Relaxed structures: SnSi3O8

The amount of N in SnSi3O8 was varied, by putting it in place of one O atom (next to 3 Si) in cells of 36, 24 and 12 atoms. In each cell the atoms and the lattice relaxed.

N substituting for O (next to 3 Si) in SnSi3O8 (C2/m), 4.17% N, spin-polarized, relaxed in PBE (VASP):
36
Lattice="-4.2127 2.8602 -4.4028 4.4778 2.8603 -4.3999 0.1325 -5.7208 -4.4016" pbc="T T T"
Sn 0.311 -0.001 -11.013
O 1.188 -1.588 -10.111
O 1.188 1.587 -10.11
O -1.053 0.003 -9.465
Si -1.902 -1.432 -8.805
Si 2.424 -1.438 -8.802
Si -1.906 1.431 -8.802
Si 2.423 1.44 -8.795
O -2.759 -2.86 -8.135
O 1.565 0.002 -8.12
O 1.614 -2.859 -7.885
O -2.731 -0.001 -7.888
O 1.61 2.86 -7.882
O -0.662 -1.591 -7.51
O 3.68 -1.26 -7.501
O -0.671 1.593 -7.495
O -0.67 4.122 -7.498
Si 0.219 -2.859 -6.61
Si -4.144 0.003 -6.6
Sn 0.185 -0.002 -6.592
Si 0.197 2.857 -6.604
O 1.088 -4.137 -5.715
O 1.085 -1.585 -5.712
O -3.284 1.27 -5.706
O 1.057 1.592 -5.703
N -1.178 -2.86 -5.315
O 3.134 0 -5.314
O -1.215 2.86 -5.316
O -1.197 0.015 -5.061
O 3.153 2.841 -5.06
Si -2.036 1.438 -4.405
Si 2.306 1.418 -4.409
O 1.449 -0.002 -3.74
O -0.795 -1.594 -3.096
O -0.791 1.59 -3.107
Sn 0.061 0.003 -2.196

N substituting for O (next to 3 Si) in SnSi3O8 (C2/m), 6.25% N, spin-polarized, relaxed in PBE (VASP):
24
Lattice="0 -5.7263 0 -4.2191 -2.8632 -4.4049 4.4826 2.8632 -4.4001" pbc="T T T"
O -0.669 -4.124 -7.501
O -0.669 -1.602 -7.501
Sn 0.181 -5.726 -6.617
Si 0.196 -2.863 -6.599
O 1.055 -4.139 -5.71
O 1.055 -1.588 -5.71
O -1.208 -2.863 -5.316
N 3.169 0 -5.315
O -1.19 -5.726 -5.073
O 3.147 -2.863 -5.05
Si -2.038 -4.294 -4.406
Si 2.293 -4.294 -4.399
Si -2.038 -1.432 -4.406
Si 2.293 -1.433 -4.399
O -2.894 -2.863 -3.738
O 1.431 0 -3.719
O -2.866 -5.726 -3.487
O 1.476 -2.863 -3.482
O -0.796 -4.135 -3.108
O -0.796 -1.591 -3.108
Sn 0.045 -5.726 -2.183
Si 0.085 -2.863 -2.208
O 0.953 -4.141 -1.311
O 0.953 -1.585 -1.311

N substituting for O (next to 3 Si) in SnSi3O8 (C2/m), 12.5% N, spin-polarized, relaxed in PBE (VASP):
12
Lattice="-0.1313 0 4.4065 4.3707 -2.8704 0.0035 4.3707 2.8704 0.0035" pbc="T T T"
O 1.311 0 0.691
O 5.723 0 0.925
O 3.439 -1.268 1.297
O 3.439 1.268 1.297
Si 4.325 0 2.201
Sn 8.64 0 2.217
O 5.186 -1.287 3.097
O 5.186 1.287 3.097
N 2.924 0 3.497
O 7.264 0 3.755
Si 6.416 -1.435 4.411
Si 6.416 1.435 4.411
